Relaxed structures: GeSe

In a sheet of GeSe, every Ge atom was replaced by Cd, Sn or Pb. Each began in the structure of GeSe, and the atoms and the in-plane lattice relaxed within its symmetry.

A sheet of GeSe, relaxed in rSCAN (VASP):
2
Lattice="3.6338 0 0 -1.8169 3.147 0 0 0 14.3752" pbc="T T F"
Se 0 2.098 6.473
Ge 1.817 1.049 7.902

A sheet of CdSe, unstable to distortion according to a learned potential, relaxed in rSCAN (VASP):
2
Lattice="4.4147 0 0 -2.2073 3.8232 0 0 0 14.58" pbc="T T F"
Se 0 2.549 7.21
Cd 2.207 1.274 7.371

A sheet of CdSe, unstable to distortion according to a learned potential, relaxed in LDA (CP2K):
2
Lattice="4.3127 0 0 -2.1563 3.7349 0 0 0 14.58" pbc="T T F"
Se 0 2.49 7.07
Cd 2.156 1.245 7.51

A sheet of SnSe, relaxed in rSCAN (VASP):
2
Lattice="3.8693 0 0 -1.9347 3.3509 0 0 0 14.5576" pbc="T T F"
Se 0 2.234 6.506
Sn 1.935 1.117 8.051

A sheet of SnSe, relaxed in LDA (CP2K):
2
Lattice="3.7775 0 0 -1.8887 3.2714 0 0 0 14.5576" pbc="T T F"
Se 0 2.181 6.5
Sn 1.889 1.09 8.058

A sheet of PbSe, relaxed in PBEsol (Quantum ESPRESSO):
2
Lattice="3.9687 0 0 -1.9844 3.437 0 0 0 14.7166" pbc="T T F"
Se 0 2.291 6.576
Pb 1.984 1.146 8.141

A sheet of PbSe, relaxed in rSCAN (VASP):
2
Lattice="4.0278 0 0 -2.0139 3.4882 0 0 0 14.7166" pbc="T T F"
Se 0 2.325 6.584
Pb 2.014 1.163 8.132

A sheet of PbSe, relaxed in LDA (CP2K):
2
Lattice="3.8842 0 0 -1.9421 3.3638 0 0 0 14.7166" pbc="T T F"
Se 0 2.243 6.579
Pb 1.942 1.121 8.138
